Relaxed structures: RuAl2

Hydrostatic pressure was applied to RuAl2. The atoms and the lattice relaxed at each pressure.

RuAl2 (Fddd), relaxed in PBEsol (VASP):
{"group": "Fddd", "origin": 2, "cell": {"a": 4.702, "b": 7.976, "c": 8.771}, "sites": [["Al", "16f", 0.125, 0.2961, 0.125], ["Ru", "8b", 0.125, 0.125, 0.625]]}

RuAl2 (Fddd), relaxed in revTPSS (VASP):
{"group": "Fddd", "origin": 2, "cell": {"a": 4.708, "b": 7.974, "c": 8.782}, "sites": [["Al", "16f", 0.125, 0.2958, 0.125], ["Ru", "8b", 0.125, 0.125, 0.625]]}

RuAl2 (Fddd), at 2 GPa, relaxed in PBEsol (VASP):
{"group": "Fddd", "origin": 2, "cell": {"a": 4.684, "b": 7.942, "c": 8.745}, "sites": [["Al", "16f", 0.125, 0.2959, 0.125], ["Ru", "8b", 0.125, 0.125, 0.625]]}

RuAl2 (Fddd), at 2 GPa, relaxed in revTPSS (VASP):
{"group": "Fddd", "origin": 2, "cell": {"a": 4.691, "b": 7.942, "c": 8.755}, "sites": [["Al", "16f", 0.125, 0.2956, 0.125], ["Ru", "8b", 0.125, 0.125, 0.625]]}

RuAl2 (Fddd), at 4 GPa, relaxed in PBEsol (VASP):
{"group": "Fddd", "origin": 2, "cell": {"a": 4.668, "b": 7.911, "c": 8.72}, "sites": [["Al", "16f", 0.125, 0.2957, 0.125], ["Ru", "8b", 0.125, 0.125, 0.625]]}

RuAl2 (Fddd), at 4 GPa, relaxed in revTPSS (VASP):
{"group": "Fddd", "origin": 2, "cell": {"a": 4.675, "b": 7.911, "c": 8.729}, "sites": [["Al", "16f", 0.125, 0.2955, 0.125], ["Ru", "8b", 0.125, 0.125, 0.625]]}

RuAl2 (Fddd), at 8 GPa, relaxed in PBEsol (VASP):
{"group": "Fddd", "origin": 2, "cell": {"a": 4.638, "b": 7.852, "c": 8.671}, "sites": [["Al", "16f", 0.125, 0.2955, 0.125], ["Ru", "8b", 0.125, 0.125, 0.625]]}

RuAl2 (Fddd), at 8 GPa, relaxed in LDA (Quantum ESPRESSO):
{"group": "Fddd", "origin": 2, "cell": {"a": 4.603, "b": 7.801, "c": 8.607}, "sites": [["Al", "16f", 0.125, 0.2954, 0.125], ["Ru", "8b", 0.125, 0.125, 0.625]]}

RuAl2 (Fddd), at 8 GPa, relaxed in revTPSS (VASP):
{"group": "Fddd", "origin": 2, "cell": {"a": 4.645, "b": 7.853, "c": 8.68}, "sites": [["Al", "16f", 0.125, 0.2952, 0.125], ["Ru", "8b", 0.125, 0.125, 0.625]]}
